Fe6Co5Ni (P-3m1)

The starting structure is that of CoFe (Pm-3m), with 1/6 of the Co replaced by Ni in one ordered arrangement.

Method
Structure relaxed by PBEsol in a DFT program. Also run on that structure: the hybrid HSE06. Relaxed separately: the machine-learned potential SevenNet-l3i5 and r2SCAN.

Computing times, on virtual CPUs of a shared AMD EPYC server
Method | k-points | One run
PBEsol | 9×9×3 | 67 s on 1 CPU
r2SCAN | 9×9×3 | 69 s on 1 CPU
HSE06 | 9×9×3 | 47 s on 16 CPUs
SevenNet-l3i5 | n/a | under 1 s on 1 CPU
PBEsol+DMFT (w2dynamics) | 10×10×4 | not given
One run is the wall time to compute the 12-atom cell from scratch, at fixed geometry with those k-points, plus any analysis of its bands, orbitals and charges, which differs between methods. DMFT's k-points and times are for primitive cells, which can have fewer atoms, and one run covers its bands and all the iterations of its loop.

PBEsol: This metal's shear constants change too much with the k-mesh or smearing to give. HSE06 tends to make a metal's bands too wide and its moments too large, so a GGA is often nearer to measurement. The density of states is a broadened average over interpolated bands, and can be 20% or more from the value at the Fermi level itself. The spins were started parallel, and another order may lie lower.

Structure
The crystal is trigonal (P-3m1). Its primitive cell in extended XYZ format, in Å:
12
Lattice="3.9604 0 0 -1.9802 3.4298 0 0 0 9.7148" pbc="T T T"
Fe 1.98 1.143 0.829
Fe 0 2.287 8.886
Fe 0 0 7.276
Fe 1.98 1.143 5.67
Fe 0 2.287 4.045
Fe 0 0 2.438
Co 1.98 1.143 8.118
Co 0 2.287 6.478
Co 0 0 4.857
Co 1.98 1.143 3.237
Co 0 2.287 1.597
Ni 0 0 0

Properties
Formation energy (eV/atom): PBEsol gives −0.001, SevenNet-l3i5 gives −0.071, r2SCAN gives −0.185
Spin moment per atom (μB): PBEsol gives 2.14, HSE06 gives 2.50, r2SCAN gives 2.34
Volume per atom (Å³): PBEsol gives 11.00, SevenNet-l3i5 gives 11.51, r2SCAN gives 11.44
Bulk modulus (GPa): PBEsol gives 213, SevenNet-l3i5 gives 263, r2SCAN gives 193
Density of states within 0.4 eV of E_F (states/eV per atom): PBEsol gives 0.95, HSE06 gives 0.32, r2SCAN gives 0.62
Highest phonon at Γ (cm⁻¹): PBEsol gives 273, SevenNet-l3i5 gives 320, r2SCAN gives 281

It has no band gap in PBEsol, and the states at the Fermi level are mainly Fe d and Co d. It has none in HSE06 either. Dynamical mean-field theory (PBEsol+DMFT in w2dynamics; U = 7.3 eV and J = 0.88 eV on Co d; U = 6.6 eV and J = 0.82 eV on Fe d; U = 8.5 eV and J = 0.93 eV on Ni d) describes the paramagnet at 600 K. Such results depend on U and J. The paramagnet is a bad metal, in which d electrons of Fe scatter too strongly to form quasiparticles, so it has no mass enhancement. It has unscreened d moments of up to 2.3 μB.

Stability
At 0 K, PBEsol finds no imaginary vibration at the zone centre.